Ti3RuAl3Sn2 (P-62m)

Ti3RuAl3Sn2 was built from Sc3RuAl3Sn2 (P-62m) by replacing Sc by Ti.

How was it computed?
Our DFT code relaxed the cell in r2SCAN, with our DFT code's soft PAW datasets, plane waves to 500 eV, Gaussian smearing of 0.1 eV. A copy was also relaxed with PBEsol (our DFT code).

Computing times, on virtual CPUs of a shared AMD EPYC server
Method | k-points | One run
r2SCAN (our DFT code) | 5×5×7 | 26 s on 1 CPU
PBEsol (our DFT code) | 5×5×7 | 24 s on 1 CPU
OFR2 (VASP) | 5×5×7 | not given
r2SCAN+rVV10 (VASP) | 5×5×7 | not given
HSE06 (our DFT code) | 5×5×7 | 57 s on 4 CPUs
HISS (our DFT code) | 5×5×7 | 74 s on 4 CPUs
One run is the wall time to compute the 9-atom cell from scratch, at fixed geometry with those k-points, plus any analysis of its bands, orbitals and charges, which differs between methods.

The resistivity is only the part that phonons cause in a perfect, ordered crystal, by the Boltzmann equation with harmonic phonons and no thermal expansion. In tests, half of 74 compounds measured 1.1 to 2 times r2SCAN's value, or 1.2 to 2.1 times PBEsol's, in part from their defects. A quarter measured more, carbides often several times as much, and a few about a third less than was computed. With a mean free path under about 3 nm a real metal's resistivity begins to saturate. That is left out, and may be why PBEsol puts titanium's and vanadium's about 25% high. Vanadium's is 60% high in r2SCAN, which makes its coupling too strong. The mean over directions is the inverse of the mean conductivity, and is near a polycrystal's value.

Where are the atoms?
The crystal is hexagonal, P-62m (No. 189), with a = 6.856 Å, c = 3.945 Å. Its sites are Al 3g (0, 0.7685, 1/2); Ti 3f (0, 0.3766, 0); Ru 1a (0, 0, 0); Sn 2d (1/3, 2/3, 1/2).

What does the calculation predict?
Property | r2SCAN | PBEsol
Formation energy (eV/atom) | −0.360 | −0.349
Volume per atom (Å³) | 17.85 | 17.53
Resistivity from phonons at 300 K (mean over directions), in μΩ cm | 104.8 | 104.6
Bulk modulus (GPa) | n/a | 108

It has no band gap in r2SCAN, and the states at the Fermi level are mainly Ti d. It has none in HSE06 or HISS either.

What is known of its stability?
At 0 K, r2SCAN finds no imaginary vibration in a supercell of 108 atoms.